Relaxed structures: Cd4S2SeTe

In Cd4S2SeTe, a fraction x of the Cd atoms was replaced by Zn. Every composition used one cell of 16 atoms with 8 of these sites, and the atoms and the lattice relaxed.

Zn3Cd5S4Se2Te2 (Cm), relaxed in PBEsol (VASP):
{"group": "Cm", "cell": {"a": 13.638, "b": 8.277, "c": 9.899, "beta": 132.99}, "sites": [["Cd", "2a", 0.4322, 0, 0.8291], ["Cd", "4b", 0.1702, 0.2486, 0.3388], ["Cd", "4b", 0.2472, 0.2504, 0.0132], ["S", "2a", 0.3208, 0, 0.4936], ["S", "2a", 0.3211, 0.5, 0.5119], ["S", "4b", 0.0555, 0.2367, 0.9982], ["Se", "4b", 0.4803, 0.2525, 0.3492], ["Te", "2a", 0.2207, 0, 0.8114], ["Te", "2a", 0.229, 0.5, 0.814], ["Zn", "2a", 0.4307, 0.5, 0.8309], ["Zn", "2a", 0.4805, 0.5, 0.4894], ["Zn", "2a", 0.488, 0, 0.4877]]}

Zn2Cd2S2SeTe (Pm), relaxed in r2SCAN (VASP):
{"group": "Pm", "cell": {"a": 6.842, "b": 4.112, "c": 7.218, "beta": 90.63}, "sites": [["Cd", "1b", 0.0014, 0.5, 0.6614], ["Cd", "1b", 0.4771, 0.5, 0.9907], ["S", "1a", 0.1392, 0, 0.4866], ["S", "1b", 0.1083, 0.5, 0.011], ["Se", "1b", 0.6094, 0.5, 0.6529], ["Te", "1a", 0.648, 0, 0.1863], ["Zn", "1a", 0.0318, 0, 0.1709], ["Zn", "1a", 0.481, 0, 0.5071]]}

Zn2Cd2S2SeTe (Pm), relaxed in PBEsol (VASP):
{"group": "Pm", "cell": {"a": 6.792, "b": 4.082, "c": 7.16, "beta": 90.59}, "sites": [["Cd", "1a", 0.0018, 0, 0.6618], ["Cd", "1a", 0.4767, 0, 0.9903], ["S", "1a", 0.1081, 0, 0.0106], ["S", "1b", 0.1383, 0.5, 0.4872], ["Se", "1a", 0.6104, 0, 0.6527], ["Te", "1b", 0.648, 0.5, 0.1859], ["Zn", "1b", 0.0322, 0.5, 0.1708], ["Zn", "1b", 0.4806, 0.5, 0.5074]]}

Zn3CdS2SeTe (Cm), relaxed in PBEsol (VASP):
{"group": "Cm", "cell": {"a": 13.3, "b": 8.065, "c": 9.642, "beta": 133.52}, "sites": [["Cd", "2a", 0.4219, 0.5, 0.3327], ["Cd", "2a", 0.49, 0, 0.015], ["S", "2a", 0.2984, 0, 0.0043], ["S", "2a", 0.3137, 0.5, 0.9876], ["S", "4b", 0.0659, 0.2635, 0.5028], ["Se", "2a", 0.2276, 0, 0.3355], ["Se", "2a", 0.2343, 0.5, 0.351], ["Te", "4b", 0.4817, 0.255, 0.8242], ["Zn", "2a", 0.0003, 0, 0.0104], ["Zn", "2a", 0.4179, 0, 0.3368], ["Zn", "4b", 0.181, 0.2542, 0.8307], ["Zn", "4b", 0.2341, 0.2491, 0.489]]}

Zn4S2SeTe (Pm), relaxed in r2SCAN (VASP):
{"group": "Pm", "cell": {"a": 6.547, "b": 3.986, "c": 6.899, "beta": 90.0}, "sites": [["S", "1a", 0.122, 0, 0.5055], ["S", "1b", 0.1244, 0.5, 0.9955], ["Se", "1b", 0.6258, 0.5, 0.6641], ["Te", "1a", 0.6298, 0, 0.1684], ["Zn", "1a", 0.0294, 0, 0.1673], ["Zn", "1a", 0.4797, 0, 0.5144], ["Zn", "1b", 0.0058, 0.5, 0.6671], ["Zn", "1b", 0.479, 0.5, 0.9844]]}
